Relaxed structures: Hf2Zr2N3

One point defect at a time was put into Hf2Zr2N3: N vacancy (site 3 of 3); Zr vacancy (site 2 of 2); Zr-on-Hf antisite (site 1 of 2). The perfect cell has 28 atoms. Its lattice was held, and the atoms relaxed.

Hf2Zr2N3 (R3m), relaxed in PBEsol (VASP):
{"group": "R3m", "cell": {"a": 3.193, "c": 31.491}, "sites": [["Hf", "3a", 0, 0, 0.3746], ["Hf", "3a", 0, 0, 0.7916], ["N", "3a", 0, 0, 0.0035], ["N", "3a", 0, 0, 0.4981], ["N", "3a", 0, 0, 0.9153], ["Zr", "3a", 0, 0, 0.206], ["Zr", "3a", 0, 0, 0.6258]]}

A neutral N vacancy (site 3 of 3) in Hf2Zr2N3 (R3m), 28-atom cell, relaxed in PBEsol (VASP):
{"group": "R3m", "cell": {"a": 6.387, "c": 31.491}, "sites": [["Hf", "3a", 0, 0, 0.2073], ["Hf", "3a", 0, 0, 0.625], ["Hf", "9b", 0, 0.5, 0.2085], ["Hf", "9b", 0.0013, 0.5007, 0.6254], ["N", "3a", 0, 0, 0.5019], ["N", "3a", 0, 0, 0.9986], ["N", "9b", 0.0015, 0.5007, 0.502], ["N", "9b", 0.1671, 0.3341, 0.3295], ["N", "9b", 0.1671, 0.3343, 0.418], ["Zr", "3a", 0, 0, 0.3751], ["Zr", "3a", 0, 0, 0.7935], ["Zr", "9b", 0.0054, 0.5027, 0.3736], ["Zr", "9b", 0.1704, 0.3409, 0.1277]]}

A neutral Zr vacancy (site 2 of 2) in Hf2Zr2N3 (R3m), 28-atom cell, relaxed in PBEsol (VASP):
{"group": "R3m", "cell": {"a": 6.387, "c": 31.491}, "sites": [["Hf", "3a", 0, 0, 0.2102], ["Hf", "3a", 0, 0, 0.6245], ["Hf", "9b", 0.0018, 0.5009, 0.6268], ["Hf", "9b", 0.172, 0.3441, 0.5386], ["N", "3a", 0, 0, 0.0843], ["N", "3a", 0, 0, 0.5006], ["N", "3a", 0, 0, 0.997], ["N", "9b", 0.013, 0.5065, 0.0835], ["N", "9b", 0.1691, 0.3382, 0.3297], ["N", "9b", 0.1753, 0.3506, 0.838], ["Zr", "3a", 0, 0, 0.3731], ["Zr", "9b", 0.0051, 0.5026, 0.376], ["Zr", "9b", 0.1684, 0.3368, 0.1262]]}

A neutral Zr-on-Hf antisite (site 1 of 2) in Hf2Zr2N3 (R3m), 28-atom cell, relaxed in PBEsol (VASP):
{"group": "R3m", "cell": {"a": 6.387, "c": 31.491}, "sites": [["Hf", "3a", 0, 0, 0.209], ["Hf", "9b", 0.0003, 0.5002, 0.6258], ["Hf", "9b", 0.1675, 0.3349, 0.5413], ["N", "3a", 0, 0, 0.0846], ["N", "3a", 0, 0, 0.5015], ["N", "3a", 0, 0, 0.9966], ["N", "9b", 0.0029, 0.5015, 0.9968], ["N", "9b", 0.1667, 0.3335, 0.4181], ["N", "9b", 0.1672, 0.3344, 0.8352], ["Zr", "3a", 0, 0, 0.3745], ["Zr", "3a", 0, 0, 0.6239], ["Zr", "3a", 0, 0, 0.7939], ["Zr", "9b", 0.0003, 0.5002, 0.794], ["Zr", "9b", 0.0008, 0.5004, 0.3742]]}
